Relaxed structures: Ca2Si3GeO10

In Ca2Si3GeO10, every Ca atom was replaced by Mg, Sr or Cd. Each began in the structure of Ca2Si3GeO10, and the atoms and the lattice relaxed within its symmetry.

Mg2Si3GeO10 (P-1), relaxed in PBEsol:
{"group": "P-1", "cell": {"a": 5.197, "b": 5.229, "c": 6.749, "alpha": 107.14, "beta": 107.39, "gamma": 99.03}, "sites": [["Ge", "1b", 0, 0, 0.5], ["Mg", "2i", 0.2589, 0.6362, 0.2304], ["O", "2i", 0.0838, 0.9479, 0.2483], ["O", "2i", 0.1331, 0.6907, 0.9043], ["O", "2i", 0.2311, 0.7556, 0.5482], ["O", "2i", 0.3215, 0.3126, 0.6569], ["O", "2i", 0.3366, 0.241, 0.0992], ["Si", "1a", 0, 0, 0], ["Si", "2i", 0.3304, 0.6421, 0.7513]]}

Sr2Si3GeO10 (P-1), relaxed in PBEsol:
{"group": "P-1", "cell": {"a": 5.402, "b": 5.473, "c": 6.723, "alpha": 101.51, "beta": 106.06, "gamma": 106.07}, "sites": [["Ge", "1b", 0, 0, 0.5], ["O", "2i", 0.0947, 0.9739, 0.2612], ["O", "2i", 0.1256, 0.7259, 0.9193], ["O", "2i", 0.2252, 0.405, 0.6066], ["O", "2i", 0.3138, 0.9154, 0.6317], ["O", "2i", 0.354, 0.2351, 0.0713], ["Si", "1a", 0, 0, 0], ["Si", "2i", 0.3275, 0.7061, 0.7771], ["Sr", "2i", 0.3154, 0.6478, 0.2811]]}

Cd2Si3GeO10 (P-1), relaxed in PBEsol:
{"group": "P-1", "cell": {"a": 5.252, "b": 5.351, "c": 6.757, "alpha": 105.17, "beta": 104.1, "gamma": 104.77}, "sites": [["Cd", "2i", 0.3246, 0.6693, 0.2436], ["Ge", "1b", 0, 0, 0.5], ["O", "2i", 0.0734, 0.9359, 0.2427], ["O", "2i", 0.1006, 0.7034, 0.8863], ["O", "2i", 0.2593, 0.3711, 0.5997], ["O", "2i", 0.3074, 0.8844, 0.6047], ["O", "2i", 0.3596, 0.2299, 0.0787], ["Si", "1a", 0, 0, 0], ["Si", "2i", 0.3245, 0.6877, 0.7539]]}

Sr2Si3GeO10 (P-1), held on the lattice of Ca2Si3GeO10, relaxed in r2SCAN:
{"group": "P-1", "cell": {"a": 5.297, "b": 5.351, "c": 6.667, "alpha": 103.68, "beta": 104.07, "gamma": 105.84}, "sites": [["Ge", "1b", 0, 0, 0.5], ["O", "2i", 0.0847, 0.9661, 0.2541], ["O", "2i", 0.1127, 0.7195, 0.9097], ["O", "2i", 0.2241, 0.3961, 0.5985], ["O", "2i", 0.3108, 0.9084, 0.6234], ["O", "2i", 0.3664, 0.2281, 0.0694], ["Si", "1a", 0, 0, 0], ["Si", "2i", 0.3219, 0.7049, 0.7691], ["Sr", "2i", 0.3232, 0.6524, 0.2682]]}

Sr2Si3GeO10 (P-1), held on the lattice of Ca2Si3GeO10, relaxed in PBEsol:
{"group": "P-1", "cell": {"a": 5.301, "b": 5.352, "c": 6.678, "alpha": 103.68, "beta": 104.15, "gamma": 105.84}, "sites": [["Ge", "1b", 0, 0, 0.5], ["O", "2i", 0.088, 0.9666, 0.2549], ["O", "2i", 0.1129, 0.7181, 0.9111], ["O", "2i", 0.2257, 0.3967, 0.5972], ["O", "2i", 0.3137, 0.9106, 0.6241], ["O", "2i", 0.3642, 0.2291, 0.0675], ["Si", "1a", 0, 0, 0], ["Si", "2i", 0.3233, 0.7058, 0.7702], ["Sr", "2i", 0.3224, 0.6514, 0.2699]]}
